Relaxed structures: Ca2MnO4

One point defect at a time was put into Ca2MnO4: O vacancy (6-fold site); Mn vacancy. The perfect cell has 28 atoms. Its lattice was held, and the atoms relaxed.

Ca2MnO4 (Cmce), spin-polarized, not the ground state, relaxed in r2SCAN (VASP):
{"group": "Cmce", "cell": {"a": 12.1, "b": 5.179, "c": 5.18}, "sites": [["Ca", "8d", 0.1486, 0, 0.5], ["Mn", "4a", 0, 0, 0], ["O", "8d", 0.1601, 0, 0], ["O", "8f", 0, 0.2027, 0.2973]]}

Ca2MnO4 (Cmce), spin-polarized, not the ground state, relaxed in PBEsol (VASP):
{"group": "Cmce", "cell": {"a": 12.047, "b": 5.147, "c": 5.147}, "sites": [["Ca", "8d", 0.1491, 0, 0.5], ["Mn", "4a", 0, 0, 0], ["O", "8d", 0.1605, 0, 0], ["O", "8f", 0, 0.1989, 0.3012]]}

A neutral O vacancy (6-fold site) in Ca2MnO4 (Cmce), 28-atom cell, spin-polarized, not the ground state, relaxed in r2SCAN (VASP):
27
Lattice="6.0499 -2.5894 0 0 5.1788 5.1804 0 -5.1788 5.1804" pbc="T T T"
O 0.152 1.081 1.476
O 1.965 -2.541 2.53
O 4.085 -0.004 2.513
Mn 0.029 -2.594 2.594
Ca 4.276 -2.564 2.558
Ca 1.774 0.021 2.762
O 6.037 -3.718 3.719
O 0.24 -3.714 4.086
O 5.97 -1.137 4.055
Ca 4.449 -5.2 5.142
O 4.033 -2.67 5.192
Mn 5.964 -2.598 5.184
Ca 1.785 -2.419 5.169
O 1.979 0.02 5.182
Ca 4.297 -0.018 5.212
Ca 1.702 2.444 5.206
Mn 5.945 2.59 5.177
O 3.932 2.76 5.158
O 0.036 -1.474 6.298
O 6.039 1.098 6.271
O 5.991 -1.479 6.654
Ca 1.737 -0.023 7.627
Mn 0.02 -2.598 7.767
O 1.953 -2.595 7.804
Ca 4.237 -2.609 7.794
O 4.075 -0.034 7.861
O 0.057 -1.098 8.878

A neutral O vacancy (6-fold site) in Ca2MnO4 (Cmce), 28-atom cell, spin-polarized, not the ground state, relaxed in PBEsol (VASP):
27
Lattice="6.0234 -2.5734 0 0 5.1468 5.1474 0 -5.1468 5.1474" pbc="T T T"
O 0.145 1.039 1.495
O 1.951 -2.532 2.529
Ca 4.255 -2.54 2.547
O 4.074 -0.005 2.495
Mn 0.022 -2.577 2.577
Mn 0.013 2.565 2.57
Ca 1.771 0.019 2.742
O 5.999 -3.668 3.666
O 0.216 -3.661 4.096
O 5.945 -1.103 4.053
Ca 4.422 -5.159 5.108
Ca 1.783 -2.407 5.126
O 1.971 0.017 5.145
Mn 5.919 2.573 5.145
O 3.929 2.734 5.139
O 4.02 -2.647 5.165
Mn 5.943 -2.582 5.15
Ca 4.279 -0.029 5.193
Ca 1.703 2.423 5.177
O 0.042 -1.492 6.232
O 0.007 3.639 6.194
O 5.969 -1.492 6.635
Ca 1.73 -0.03 7.573
Ca 4.216 -2.591 7.737
O 1.939 -2.577 7.761
O 4.064 -0.029 7.791
O 0.045 -1.052 8.79

A neutral Mn vacancy in Ca2MnO4 (Cmce), 28-atom cell, spin-polarized, not the ground state, relaxed in r2SCAN (VASP):
27
Lattice="6.0499 -2.5894 0 0 5.1788 5.1804 0 -5.1788 5.1804" pbc="T T T"
O 0.005 1.173 1.503
Ca 4.285 -2.606 2.497
O 1.949 -2.536 2.533
Ca 1.774 -0.006 2.531
O 4.109 0.026 2.539
Mn 0 -2.589 2.59
Mn 0 2.589 2.59
O 6.026 -3.653 3.66
O 0.105 -3.684 3.997
O 5.952 -1.068 4.118
O 1.92 0.037 5.124
Ca 4.455 -5.293 5.192
O 2.17 -5.174 5.208
Ca 1.842 -2.671 5.21
O 4.13 -2.626 5.237
Mn 0 0 5.18
Ca 4.208 0.082 5.151
O 3.88 2.584 5.152
Ca 1.595 2.703 5.169
O 0.098 -1.521 6.243
O 5.944 1.095 6.364
O 0.024 1.063 6.701
O 1.941 -2.616 7.822
Ca 4.275 -2.584 7.83
O 4.101 -0.053 7.827
Ca 1.765 0.016 7.864
O 6.045 -3.762 8.857

A neutral Mn vacancy in Ca2MnO4 (Cmce), 28-atom cell, spin-polarized, not the ground state, relaxed in PBEsol (VASP) (doubtful):
27
Lattice="6.0234 -2.5734 0 0 5.1468 5.1474 0 -5.1468 5.1474" pbc="T T T"
O 0.004 1.179 1.54
Ca 4.241 -2.619 2.348
Ca 1.768 -0.042 2.447
Mn 0 -2.573 2.574
O 1.939 -2.507 2.595
O 4.094 0.009 2.553
Mn 0 2.573 2.574
O 5.922 -3.592 3.61
O 0.058 -3.615 3.953
O 5.962 -1.036 4.128
O 1.869 -0.038 5.027
Mn 0 0 5.147
Ca 4.171 0.146 5.085
O 3.835 2.535 5.137
Ca 1.655 2.766 5.096
Ca 4.369 -5.34 5.199
O 2.189 -5.108 5.158
Ca 1.852 -2.719 5.21
O 4.154 -2.536 5.268
O 0.061 -1.538 6.167
O 5.965 1.042 6.342
O 0.101 1.019 6.685
O 1.929 -2.583 7.742
O 4.084 -0.066 7.7
Ca 4.255 -2.532 7.847
Ca 1.782 0.046 7.947
O 6.02 -3.752 8.755
